Relaxed structures: Zr3MnAl3Si2

In Zr3MnAl3Si2, every Mn atom was replaced by Cr or Re. Each began in the structure of Zr3MnAl3Si2, and the atoms and the lattice relaxed within its symmetry.

Zr3MnAl3Si2 (P-62m), relaxed in PBEsol (our DFT code):
{"group": "P-62m", "cell": {"a": 6.557, "c": 3.948}, "sites": [["Al", "3g", 0, 0.2346, 0.5], ["Mn", "1a", 0, 0, 0], ["Si", "2d", "1/3", "2/3", 0.5], ["Zr", "3f", 0, 0.5961, 0]]}

Zr3MnAl3Si2 (P-62m), relaxed in BLYP (VASP):
{"group": "P-62m", "cell": {"a": 6.694, "c": 4.043}, "sites": [["Al", "3g", 0, 0.2339, 0.5], ["Mn", "1a", 0, 0, 0], ["Si", "2d", "1/3", "2/3", 0.5], ["Zr", "3f", 0, 0.602, 0]]}

Zr3MnAl3Si2 (P-62m), relaxed in r2SCAN+rVV10 (our DFT code):
{"group": "P-62m", "cell": {"a": 6.571, "c": 3.98}, "sites": [["Al", "3g", 0, 0.234, 0.5], ["Mn", "1a", 0, 0, 0], ["Si", "2d", "1/3", "2/3", 0.5], ["Zr", "3f", 0, 0.5969, 0]]}

Zr3MnAl3Si2 (P-62m), relaxed in rMS-RPBEl (VASP):
{"group": "P-62m", "cell": {"a": 6.611, "c": 3.987}, "sites": [["Al", "3g", 0, 0.2351, 0.5], ["Mn", "1a", 0, 0, 0], ["Si", "2d", "1/3", "2/3", 0.5], ["Zr", "3f", 0, 0.5987, 0]]}

Zr3MnAl3Si2 (P-62m), relaxed in HSE06 (our DFT code):
{"group": "P-62m", "cell": {"a": 6.573, "c": 3.979}, "sites": [["Al", "3g", 0, 0.2346, 0.5], ["Mn", "1a", 0, 0, 0], ["Si", "2d", "1/3", "2/3", 0.5], ["Zr", "3f", 0, 0.6011, 0]]}

Zr3CrAl3Si2 (P-62m), spin-polarized, relaxed in PBEsol (our DFT code):
{"group": "P-62m", "cell": {"a": 6.573, "c": 3.987}, "sites": [["Al", "3g", 0, 0.238, 0.5], ["Cr", "1a", 0, 0, 0], ["Si", "2d", "1/3", "2/3", 0.5], ["Zr", "3f", 0, 0.5811, 0]]}

Zr3ReAl3Si2 (P-62m), relaxed in PBEsol (our DFT code):
{"group": "P-62m", "cell": {"a": 6.575, "c": 4.078}, "sites": [["Al", "3g", 0, 0.2383, 0.5], ["Re", "1a", 0, 0, 0], ["Si", "2d", "1/3", "2/3", 0.5], ["Zr", "3f", 0, 0.5729, 0]]}

Zr3ReAl3Si2 (P-62m), relaxed in BLYP (VASP):
{"group": "P-62m", "cell": {"a": 6.736, "c": 4.159}, "sites": [["Al", "3g", 0, 0.2382, 0.5], ["Re", "1a", 0, 0, 0], ["Si", "2d", "1/3", "2/3", 0.5], ["Zr", "3f", 0, 0.5822, 0]]}

Zr3ReAl3Si2 (P-62m), relaxed in r2SCAN+rVV10 (our DFT code):
{"group": "P-62m", "cell": {"a": 6.589, "c": 4.105}, "sites": [["Al", "3g", 0, 0.2371, 0.5], ["Re", "1a", 0, 0, 0], ["Si", "2d", "1/3", "2/3", 0.5], ["Zr", "3f", 0, 0.5729, 0]]}

Zr3ReAl3Si2 (P-62m), relaxed in rMS-RPBEl (VASP):
{"group": "P-62m", "cell": {"a": 6.631, "c": 4.108}, "sites": [["Al", "3g", 0, 0.2382, 0.5], ["Re", "1a", 0, 0, 0], ["Si", "2d", "1/3", "2/3", 0.5], ["Zr", "3f", 0, 0.5776, 0]]}

Zr3ReAl3Si2 (P-62m), relaxed in HSE06 (our DFT code):
{"group": "P-62m", "cell": {"a": 6.604, "c": 4.099}, "sites": [["Al", "3g", 0, 0.2366, 0.5], ["Re", "1a", 0, 0, 0], ["Si", "2d", "1/3", "2/3", 0.5], ["Zr", "3f", 0, 0.5789, 0]]}
